Computed properties of Bi2AsS (R-3m)

The starting structure is a calculated one from the Alexandria database (agm001947337).

Method
Structure relaxed by r2SCAN in our DFT code. Also run on that structure: r2SCAN+SOC (our DFT code) and the hybrid HSE12s+SOC (our DFT code). Relaxed separately: PBEsol (our DFT code).

Computing times, on virtual CPUs of a shared AMD EPYC server
Method | k-points | One run
r2SCAN (our DFT code) | 11×11×11 | 54 s on 1 CPU
r2SCAN (VASP) | 11×11×11 | not given
PBEsol (our DFT code) | 11×11×11 | 33 s on 1 CPU
TM (VASP) | 11×11×11 | not given
r2SCAN+SOC (our DFT code) | 11×11×11 | 92 s on 2 CPUs
HSE12s+SOC (our DFT code) | 10×10×10 | 3.1 min on 16 CPUs
HSE06 (our DFT code) | 10×10×10 | 46 s on 8 CPUs
One run is the wall time to compute the 4-atom cell from scratch, at fixed geometry with those k-points, plus any analysis of its bands, orbitals and charges, which differs between methods.

The formation energy's elemental references include the S8 molecule. The Fermi velocity is from interpolated bands, which at times puts it 10 to 20% too low. HSE12s+SOC tends to make a metal's bands too wide and its moments too large, so a GGA is often nearer to measurement. HSE12s is a refit of the screened hybrid HSE06, with more exact exchange of half the range. The density of states is a broadened average over interpolated bands, and can be 20% or more from the value at the Fermi level itself.

Structure
The crystal is trigonal (R-3m). Its primitive cell in extended XYZ format, in Å:
4
Lattice="-4.0468 0 0 2.0234 -3.5046 0 2.0234 1.1682 7.3924" pbc="T T T"
S 2.023 -1.168 3.696
As 0 0 0
Bi 0 0 5.57
Bi 0 -2.336 1.822

Stability
At 0 K, local-orbital LDA in the program CP2K finds no imaginary vibration at the zone centre, though the machine-learned potential PET-OMat-S finds it unstable, with imaginary vibration at the zone centre (down to 35i cm⁻¹).

Properties
Formation energy (eV/atom): r2SCAN gives −0.061, PBEsol gives −0.100
Volume per atom (Å³): r2SCAN gives 26.21, PBEsol gives 25.45
Density of states at E_F (states/eV per atom): r2SCAN gives 0.48, PBEsol gives 0.46, r2SCAN+SOC gives 0.41, HSE12s+SOC gives 0.38
Highest phonon at Γ (cm⁻¹): PBEsol gives 174
Mean Fermi velocity (10⁵ m/s): r2SCAN gives 8.5, PBEsol gives 8.6, r2SCAN+SOC gives 8.0, HSE12s+SOC gives 8.6

It has no band gap in r2SCAN, and the states at the Fermi level are mainly Bi p. It has none in HSE12s+SOC or HSE06 either.